Relaxed structures: MnFeCo3Ni3

In MnFeCo3Ni3, every Ni atom was replaced by Pd or Pt. Each began in the structure of MnFeCo3Ni3, and the atoms and the lattice relaxed within its symmetry.

MnFeCo3Pt3 (P4mm), held on the lattice of MnFeCo3Ni3, spin-polarized, relaxed in PBE (VASP):
{"group": "P4mm", "cell": {"a": 3.548, "c": 7.126}, "sites": [["Co", "1b", 0.5, 0.5, 0.0187], ["Co", "2c", 0, 0.5, 0.2363], ["Fe", "1a", 0, 0, 0.0235], ["Mn", "1a", 0, 0, 0.4784], ["Pt", "1b", 0.5, 0.5, 0.481], ["Pt", "2c", 0, 0.5, 0.7629]]}
